Relaxed structures: Ta3CrC4

In Ta3CrC4, one Cr atom in 4 was replaced by V, Fe or Mo. All runs used one cell of 32 atoms, in which the atoms and the lattice relaxed.

Ta3CrC4 (P4/mmm), spin-polarized, relaxed in PBEsol:
{"group": "P4/mmm", "cell": {"a": 3.108, "c": 8.693}, "sites": [["C", "1a", 0, 0, 0], ["C", "1b", 0, 0, 0.5], ["C", "2h", 0.5, 0.5, 0.257], ["Cr", "1d", 0.5, 0.5, 0.5], ["Ta", "1c", 0.5, 0.5, 0], ["Ta", "2g", 0, 0, 0.2614]]}

V substituting for Cr in Ta3CrC4 (P4/mmm), 1 in 4, spin-polarized, relaxed in PBEsol:
{"group": "I4/mmm", "cell": {"a": 6.212, "c": 17.409}, "sites": [["C", "4e", 0, 0, 0.1218], ["C", "4e", 0, 0, 0.3783], ["C", "8f", 0.25, 0.25, 0.25], ["C", "8g", 0, 0.5, 0.1215], ["C", "8h", 0.2486, 0.2486, 0], ["Cr", "2a", 0, 0, 0], ["Cr", "4c", 0, 0.5, 0], ["Ta", "4d", 0, 0.5, 0.25], ["Ta", "4e", 0, 0, 0.2513], ["Ta", "16m", 0.2497, 0.2497, 0.1198], ["V", "2b", 0, 0, 0.5]]}

Fe substituting for Cr in Ta3CrC4 (P4/mmm), 1 in 4, spin-polarized, relaxed in PBEsol:
{"group": "I4/mmm", "cell": {"a": 6.215, "c": 17.385}, "sites": [["C", "4e", 0, 0, 0.121], ["C", "4e", 0, 0, 0.3785], ["C", "8f", 0.25, 0.25, 0.25], ["C", "8g", 0, 0.5, 0.1213], ["C", "8h", 0.2491, 0.2491, 0], ["Cr", "2a", 0, 0, 0], ["Cr", "4c", 0, 0.5, 0], ["Fe", "2b", 0, 0, 0.5], ["Ta", "4d", 0, 0.5, 0.25], ["Ta", "4e", 0, 0, 0.2479], ["Ta", "16m", 0.2498, 0.2498, 0.381]]}

Mo substituting for Cr in Ta3CrC4 (P4/mmm), 1 in 4, spin-polarized, relaxed in PBEsol:
32
Lattice="0.0001 6.2192 0 -6.2178 -0.0001 0 3.1089 3.1097 8.7372" pbc="T T T"
Ta -4.669 1.553 0.017
C -4.666 1.553 2.196
C -1.56 1.553 2.245
C -4.669 4.662 2.244
C -1.558 4.663 2.23
Ta -3.107 3.114 2.254
Ta -0.011 3.112 2.268
Ta -3.108 6.211 2.255
Ta -0.011 6.213 2.269
Mo -4.614 1.556 4.366
C -3.077 3.147 4.366
C -0.029 3.131 4.366
Cr -1.59 4.661 4.366
Cr 1.541 4.659 4.366
C -3.078 6.178 4.366
C -0.029 6.195 4.366
Cr -1.625 7.771 4.366
Ta -3.107 3.114 6.478
Ta -0.011 3.112 6.464
C -1.558 4.663 6.502
C 1.549 4.662 6.489
Ta -3.108 6.211 6.477
Ta -0.011 6.213 6.464
C -1.56 7.772 6.487
C 1.552 7.772 6.536
C 3.103 3.108 8.734
Ta 1.548 4.662 8.735
C -0.006 6.218 8.736
C 3.103 6.217 8.734
Ta -1.561 7.772 8.735
Ta 1.548 7.772 8.716
C -0.006 9.326 8.736
